Relaxed structures: Cd2Zn2TeSe3

In Cd2Zn2TeSe3, every Cd atom was replaced by Mg, Hg or Pb. Each began in the structure of Cd2Zn2TeSe3, and the atoms and the lattice relaxed within its symmetry.

Cd2Zn2TeSe3 (Fmm2), relaxed in LDA (CP2K):
{"group": "Fmm2", "cell": {"a": 8.303, "b": 8.361, "c": 11.937}, "sites": [["Cd", "8d", 0.2384, 0, 0.245], ["Se", "4a", 0, 0, 0.3879], ["Se", "8b", 0.25, 0.25, 0.1139], ["Te", "4a", 0, 0, 0.886], ["Zn", "8c", 0, 0.2386, 0.5041]]}

Hg2Zn2TeSe3 (Fmm2), relaxed in PBE (VASP) (doubtful):
{"group": "Fmm2", "cell": {"a": 8.546, "b": 8.634, "c": 12.338}, "sites": [["Hg", "8d", 0.2436, 0, 0.2454], ["Se", "4a", 0, 0, 0.3882], ["Se", "8b", 0.25, 0.25, 0.1125], ["Te", "4a", 0, 0, 0.8886], ["Zn", "8c", 0, 0.2367, 0.5037]]}

Pb2Zn2TeSe3 (Fmm2), unstable to distortion according to a learned potential, relaxed in LDA (CP2K):
{"group": "Fmm2", "cell": {"a": 8.136, "b": 8.555, "c": 13.464}, "sites": [["Pb", "8d", 0.2115, 0, 0.2415], ["Se", "4a", 0, 0, 0.419], ["Se", "8b", 0.25, 0.25, 0.103], ["Te", "4a", 0, 0, 0.8839], ["Zn", "8c", 0, 0.2453, 0.504]]}

Hg2Zn2TeSe3 (Fmm2), held on the lattice of Cd2Zn2TeSe3, relaxed in PBE (VASP):
{"group": "Fmm2", "cell": {"a": 8.531, "b": 8.586, "c": 12.243}, "sites": [["Hg", "8d", 0.2433, 0, 0.2456], ["Se", "4a", 0, 0, 0.3881], ["Se", "8b", 0.25, 0.25, 0.1122], ["Te", "4a", 0, 0, 0.8885], ["Zn", "8c", 0, 0.2369, 0.5039]]}
